Relaxed structures: Ba4Se2IBr

In Ba4Se2IBr, one Se atom in 8 (site 2 of 2) was replaced by S or Te. All runs used one cell of 32 atoms, in which the atoms and the lattice relaxed.

Ba4Se2IBr (P2/m), relaxed in r2SCAN:
{"group": "P2/m", "cell": {"a": 8.169, "b": 4.725, "c": 8.326, "beta": 109.23}, "sites": [["Ba", "2m", 0.2636, 0, 0.7786], ["Ba", "2n", 0.2457, 0.5, 0.2241], ["Br", "1g", 0.5, 0, 0.5], ["I", "1f", 0, 0.5, 0.5], ["Se", "1a", 0, 0, 0], ["Se", "1e", 0.5, 0.5, 0]]}

Ba4Se2IBr (P2/m), relaxed in PBEsol:
{"group": "P2/m", "cell": {"a": 8.029, "b": 4.648, "c": 8.171, "beta": 109.3}, "sites": [["Ba", "2m", 0.2631, 0, 0.7766], ["Ba", "2n", 0.2465, 0.5, 0.2263], ["Br", "1g", 0.5, 0, 0.5], ["I", "1f", 0, 0.5, 0.5], ["Se", "1a", 0, 0, 0], ["Se", "1e", 0.5, 0.5, 0]]}

Ba4Se2IBr (P2/m), relaxed in r2SCAN+D3(BJ)-ATM:
{"group": "P2/m", "cell": {"a": 8.127, "b": 4.703, "c": 8.271, "beta": 109.29}, "sites": [["Ba", "2m", 0.2635, 0, 0.7775], ["Ba", "2n", 0.2463, 0.5, 0.2253], ["Br", "1g", 0.5, 0, 0.5], ["I", "1f", 0, 0.5, 0.5], ["Se", "1a", 0, 0, 0], ["Se", "1e", 0.5, 0.5, 0]]}

Ba4Se2IBr (P2/m), relaxed in HSE06:
{"group": "P2/m", "cell": {"a": 8.149, "b": 4.71, "c": 8.339, "beta": 109.14}, "sites": [["Ba", "2m", 0.2634, 0, 0.7799], ["Ba", "2n", 0.2444, 0.5, 0.2222], ["Br", "1g", 0.5, 0, 0.5], ["I", "1f", 0, 0.5, 0.5], ["Se", "1a", 0, 0, 0], ["Se", "1e", 0.5, 0.5, 0]]}

Ba4Se2IBr (P2/m), relaxed in HISS:
{"group": "P2/m", "cell": {"a": 8.144, "b": 4.711, "c": 8.286, "beta": 109.3}, "sites": [["Ba", "2m", 0.2631, 0, 0.778], ["Ba", "2n", 0.2455, 0.5, 0.2244], ["Br", "1g", 0.5, 0, 0.5], ["I", "1f", 0, 0.5, 0.5], ["Se", "1a", 0, 0, 0], ["Se", "1e", 0.5, 0.5, 0]]}

S substituting for Se (site 2 of 2) in Ba4Se2IBr (P2/m), 1 in 8, relaxed in r2SCAN:
{"group": "C2/m", "cell": {"a": 16.281, "b": 18.831, "c": 9.542, "beta": 124.53}, "sites": [["Ba", "4i", 0.2344, 0, 0.2207], ["Ba", "4i", 0.2397, 0.5, 0.2246], ["Ba", "8j", 0.0068, 0.1219, 0.7828], ["Ba", "8j", 0.0076, 0.3744, 0.778], ["Ba", "8j", 0.2393, 0.2499, 0.2243], ["Br", "8j", 0.2498, 0.3751, 0.5001], ["I", "2c", 0, 0, 0.5], ["I", "2d", 0, 0.5, 0.5], ["I", "4h", 0, 0.2471, 0.5], ["S", "2a", 0, 0, 0], ["Se", "2b", 0, 0.5, 0], ["Se", "4g", 0, 0.2495, 0], ["Se", "8j", 0.2497, 0.1248, 0.0004]]}

S substituting for Se (site 2 of 2) in Ba4Se2IBr (P2/m), 1 in 8, relaxed in PBEsol:
{"group": "C2/m", "cell": {"a": 16.006, "b": 18.522, "c": 9.364, "beta": 124.58}, "sites": [["Ba", "4i", 0.235, 0, 0.2227], ["Ba", "4i", 0.2402, 0.5, 0.2267], ["Ba", "8j", 0.0061, 0.1218, 0.7809], ["Ba", "8j", 0.0069, 0.3744, 0.7759], ["Ba", "8j", 0.2399, 0.25, 0.2264], ["Br", "8j", 0.2498, 0.375, 0.5001], ["I", "2c", 0, 0, 0.5], ["I", "2d", 0, 0.5, 0.5], ["I", "4h", 0, 0.247, 0.5], ["S", "2a", 0, 0, 0], ["Se", "2b", 0, 0.5, 0], ["Se", "4g", 0, 0.2494, 0], ["Se", "8j", 0.2497, 0.1248, 0.0003]]}

S substituting for Se (site 2 of 2) in Ba4Se2IBr (P2/m), 1 in 8, relaxed in r2SCAN+D3(BJ)-ATM:
{"group": "C2/m", "cell": {"a": 16.2, "b": 18.745, "c": 9.479, "beta": 124.57}, "sites": [["Ba", "4i", 0.2348, 0, 0.2219], ["Ba", "4i", 0.24, 0.5, 0.2258], ["Ba", "8j", 0.0064, 0.1219, 0.7818], ["Ba", "8j", 0.0072, 0.3744, 0.7769], ["Ba", "8j", 0.2396, 0.2499, 0.2255], ["Br", "8j", 0.2498, 0.375, 0.5], ["I", "2c", 0, 0, 0.5], ["I", "2d", 0, 0.5, 0.5], ["I", "4h", 0, 0.2471, 0.5], ["S", "2a", 0, 0, 0], ["Se", "2b", 0, 0.5, 0], ["Se", "4g", 0, 0.2495, 0], ["Se", "8j", 0.2497, 0.1248, 0.0004]]}

S substituting for Se (site 2 of 2) in Ba4Se2IBr (P2/m), 1 in 8, relaxed in HSE06:
{"group": "C2/m", "cell": {"a": 16.243, "b": 18.771, "c": 9.549, "beta": 124.43}, "sites": [["Ba", "4i", 0.2338, 0, 0.2185], ["Ba", "4i", 0.2395, 0.5, 0.2229], ["Ba", "8j", 0.0076, 0.1218, 0.7841], ["Ba", "8j", 0.0083, 0.3744, 0.7793], ["Ba", "8j", 0.2389, 0.2499, 0.2224], ["Br", "8j", 0.2497, 0.3751, 0.5001], ["I", "2c", 0, 0, 0.5], ["I", "2d", 0, 0.5, 0.5], ["I", "4h", 0, 0.2472, 0.5], ["S", "2a", 0, 0, 0], ["Se", "2b", 0, 0.5, 0], ["Se", "4g", 0, 0.2495, 0], ["Se", "8j", 0.2498, 0.1248, 0.0004]]}

S substituting for Se (site 2 of 2) in Ba4Se2IBr (P2/m), 1 in 8, relaxed in HISS:
{"group": "C2/m", "cell": {"a": 16.235, "b": 18.775, "c": 9.495, "beta": 124.6}, "sites": [["Ba", "4i", 0.2346, 0, 0.221], ["Ba", "4i", 0.24, 0.5, 0.2251], ["Ba", "8j", 0.0068, 0.1219, 0.7822], ["Ba", "8j", 0.0075, 0.3744, 0.7774], ["Ba", "8j", 0.2395, 0.2499, 0.2247], ["Br", "8j", 0.2498, 0.3751, 0.5001], ["I", "2c", 0, 0, 0.5], ["I", "2d", 0, 0.5, 0.5], ["I", "4h", 0, 0.2471, 0.5], ["S", "2a", 0, 0, 0], ["Se", "2b", 0, 0.5, 0], ["Se", "4g", 0, 0.2495, 0], ["Se", "8j", 0.2497, 0.1248, 0.0004]]}

Te substituting for Se (site 2 of 2) in Ba4Se2IBr (P2/m), 1 in 8, relaxed in r2SCAN:
{"group": "C2/m", "cell": {"a": 16.439, "b": 19.02, "c": 9.58, "beta": 124.72}, "sites": [["Ba", "4i", 0.2389, 0.5, 0.2239], ["Ba", "4i", 0.2466, 0, 0.2287], ["Ba", "8j", 0.0075, 0.376, 0.7799], ["Ba", "8j", 0.0085, 0.13, 0.7719], ["Ba", "8j", 0.2389, 0.2497, 0.2235], ["Br", "8j", 0.2499, 0.1253, 0.5008], ["I", "2c", 0, 0, 0.5], ["I", "2d", 0, 0.5, 0.5], ["I", "4h", 0, 0.2549, 0.5], ["Se", "2b", 0, 0.5, 0], ["Se", "4g", 0, 0.2511, 0], ["Se", "8j", 0.2494, 0.3746, 0.0012], ["Te", "2a", 0, 0, 0]]}

Te substituting for Se (site 2 of 2) in Ba4Se2IBr (P2/m), 1 in 8, relaxed in PBEsol:
{"group": "C2/m", "cell": {"a": 16.16, "b": 18.709, "c": 9.398, "beta": 124.77}, "sites": [["Ba", "4i", 0.2396, 0.5, 0.226], ["Ba", "4i", 0.2472, 0, 0.2309], ["Ba", "8j", 0.0066, 0.3761, 0.7779], ["Ba", "8j", 0.0077, 0.13, 0.7698], ["Ba", "8j", 0.2396, 0.2497, 0.2257], ["Br", "8j", 0.2499, 0.1252, 0.5006], ["I", "2c", 0, 0, 0.5], ["I", "2d", 0, 0.5, 0.5], ["I", "4h", 0, 0.2552, 0.5], ["Se", "2b", 0, 0.5, 0], ["Se", "4g", 0, 0.251, 0], ["Se", "8j", 0.2494, 0.3746, 0.0011], ["Te", "2a", 0, 0, 0]]}

Te substituting for Se (site 2 of 2) in Ba4Se2IBr (P2/m), 1 in 8, relaxed in r2SCAN+D3(BJ)-ATM:
{"group": "C2/m", "cell": {"a": 16.362, "b": 18.935, "c": 9.514, "beta": 124.79}, "sites": [["Ba", "4i", 0.2392, 0.5, 0.2251], ["Ba", "4i", 0.2469, 0, 0.23], ["Ba", "8j", 0.0069, 0.376, 0.7787], ["Ba", "8j", 0.0081, 0.13, 0.7708], ["Ba", "8j", 0.2393, 0.2497, 0.2249], ["Br", "8j", 0.2498, 0.3748, 0.4991], ["I", "2c", 0, 0, 0.5], ["I", "2d", 0, 0.5, 0.5], ["I", "4h", 0, 0.255, 0.5], ["Se", "2b", 0, 0.5, 0], ["Se", "4g", 0, 0.2511, 0], ["Se", "8j", 0.2493, 0.3746, 0.0011], ["Te", "2a", 0, 0, 0]]}

Te substituting for Se (site 2 of 2) in Ba4Se2IBr (P2/m), 1 in 8, relaxed in HSE06:
{"group": "C2/m", "cell": {"a": 16.402, "b": 18.963, "c": 9.585, "beta": 124.62}, "sites": [["Ba", "4i", 0.2385, 0.5, 0.2217], ["Ba", "4i", 0.2464, 0, 0.2267], ["Ba", "8j", 0.0083, 0.376, 0.7811], ["Ba", "8j", 0.0093, 0.13, 0.7734], ["Ba", "8j", 0.2385, 0.2497, 0.2214], ["Br", "8j", 0.2498, 0.3746, 0.4989], ["I", "2c", 0, 0, 0.5], ["I", "2d", 0, 0.5, 0.5], ["I", "4h", 0, 0.2548, 0.5], ["Se", "2b", 0, 0.5, 0], ["Se", "4g", 0, 0.2511, 0], ["Se", "8j", 0.2495, 0.3746, 0.0013], ["Te", "2a", 0, 0, 0]]}

Te substituting for Se (site 2 of 2) in Ba4Se2IBr (P2/m), 1 in 8, relaxed in HISS:
{"group": "C2/m", "cell": {"a": 16.395, "b": 18.965, "c": 9.535, "beta": 124.79}, "sites": [["Ba", "4i", 0.2392, 0.5, 0.2241], ["Ba", "4i", 0.2468, 0, 0.229], ["Ba", "8j", 0.0074, 0.376, 0.7792], ["Ba", "8j", 0.0085, 0.1299, 0.7715], ["Ba", "8j", 0.2391, 0.2497, 0.2237], ["Br", "8j", 0.2499, 0.3747, 0.4989], ["I", "2c", 0, 0, 0.5], ["I", "2d", 0, 0.5, 0.5], ["I", "4h", 0, 0.2548, 0.5], ["Se", "2b", 0, 0.5, 0], ["Se", "4g", 0, 0.2511, 0], ["Se", "8j", 0.2494, 0.3746, 0.0012], ["Te", "2a", 0, 0, 0]]}
